Relaxed structures: AuGaTe2

Films of AuGaTe2 with (11-20) faces were cut to different thicknesses. Each has the bulk's composition, and bare surfaces. Indices refer to the conventional cell of the ordered crystal (P3m1). The in-plane lattice was held at the bulk's, and all atoms relaxed.

AuGaTe2 (P3m1), relaxed in LDA (GPAW):
{"group": "P3m1", "cell": {"a": 4.381, "c": 7.042}, "sites": [["Au", "1c", "2/3", "1/3", 0.4807], ["Ga", "1b", "1/3", "2/3", 0.0185], ["Te", "1b", "1/3", "2/3", 0.3853], ["Te", "1c", "2/3", "1/3", 0.8704]]}

The (11-20) surface of AuGaTe2 (P3m1), 4.4 Å film, relaxed in LDA (GPAW):
8
Lattice="7.0401 0 0 0 7.5881 0 0 0 15.197" pbc="T T F"
Te 4.365 1.328 5.884
Te 0.939 6.169 6.87
Ga 6.483 0.628 7.199
Au 4.018 3.257 7.559
Au 4.018 7.051 7.638
Ga 6.483 4.422 7.998
Te 0.939 2.375 8.327
Te 4.365 5.122 9.313

The (11-20) surface of AuGaTe2 (P3m1), 6.6 Å film, relaxed in LDA (GPAW):
12
Lattice="7.0401 0 0 0 7.5881 0 0 0 17.3939" pbc="T T F"
Te 4.343 1.766 6.139
Te 1.13 6.273 6.631
Ga 6.346 0.517 7.124
Au 3.839 7.019 7.224
Au 3.642 2.241 8.697
Te 0.778 2.267 8.697
Ga 0.128 4.931 8.697
Te 4.511 4.94 8.697
Au 3.839 7.019 10.17
Ga 6.346 0.517 10.27
Te 1.13 6.273 10.763
Te 4.343 1.766 11.255

The (11-20) surface of AuGaTe2 (P3m1), 8.8 Å film, relaxed in LDA (GPAW):
16
Lattice="7.0401 0 0 0 7.5881 0 0 0 19.5909" pbc="T T F"
Te 4.387 1.662 5.884
Te 1.131 6.366 6.887
Ga 6.306 0.598 7.159
Au 3.886 7.12 7.399
Au 3.677 2.276 8.419
Te 0.841 2.376 8.577
Te 4.372 4.996 8.822
Ga 7.011 4.959 8.785
Te 4.372 1.202 10.769
Ga 7.011 1.165 10.806
Te 0.841 6.17 11.013
Au 3.677 6.07 11.172
Au 3.886 3.326 12.192
Ga 6.306 4.392 12.432
Te 1.131 2.572 12.704
Te 4.387 5.456 13.707
